Hexagonal CsBeP from first principles

This crystal was modelled from NaBeP (P-6m2) by replacing Na by Cs.

The geometry is from r2SCAN (VASP, 520 eV cutoff) under symmetry constraints. Single-point runs followed with the hybrid HSE06 (VASP).

Computing times, on virtual CPUs of a shared Intel Xeon server
Method | k-points | One run
r2SCAN (VASP) | 8×8×6 | not given
MS2 (GPAW) | 8×8×6 | 37 s on 2 CPUs
HLE17 (VASP) | 8×8×6 | not given
r2SCAN0 (VASP) | 5×5×3 | not given
HSE06 (VASP) | 8×8×6 | not given
One run is the wall time to compute the 3-atom cell from scratch, at fixed geometry with those k-points, plus any analysis of its bands, orbitals and charges, which differs between methods. HSE06 (VASP) takes its exact exchange from every second k-point along each axis.

The cell's proportions changed by 26% as it relaxed. The HSE06 k-mesh misses a band edge, which was reached by a step of 0.21 eV along the r2SCAN bands. The formation energy's elemental references include orthorhombic P. A mobility here is the drift mobility that phonons alone allow, with no impurities, defects or alloy disorder; a Hall mobility can be 0.6 to 2 times that. It is from the Boltzmann equation at the r2SCAN geometry, with bands fitted to a separate HSE06 run and spin–orbit coupling added. The phonons and couplings are PBEsol's, as the program for them takes no meta-GGA. The phonons are adjusted to match the speeds of sound and zone-centre vibrations of r2SCAN (VASP), and PBEsol's permittivity is lowered by a rule tuned to measured ones. In tests with r2SCAN the mobility was 0.7 to 1.2 times the highest measured one for the purest crystals (Si, Ge, GaAs and InP). Across 33 crystals this ratio was typically 1.3, as it was with PBEsol, and between 0.8 and 5 in four cases out of five. A change of under about 10% can be numerical. For electrons and holes, two kinds of valley lie so close in energy that HSE06's usual error could change the mobility greatly.

Property | r2SCAN | HSE06
Band gap (eV) | 1.07 | 1.49
Formation energy (eV/atom) | −0.461 | n/a
Volume per atom (Å³) | 24.36 | n/a
Electron mobility at 300 K (mean over directions), in cm²/(V s) | 114.7 | n/a

In r2SCAN the gap is indirect; the valence edge is mainly P p and Be p; the conduction edge is mainly Be p and Cs d. r2SCAN0 typically makes a semiconductor's gap 0.7 eV too wide. The hybrid r2SCAN0 in the program VASP disagrees on the band gap, giving 2.31 eV. LDA in the program ABINIT disagrees on the band gap, giving 0.56 eV.

At 0 K, r2SCAN finds no imaginary vibration at the zone centre.

The crystal is hexagonal, P-6m2 (No. 187), with a = 3.786 Å, c = 5.885 Å. Its sites are Be 1d (1/3, 2/3, 1/2); Cs 1a (0, 0, 0); P 1f (2/3, 1/3, 1/2).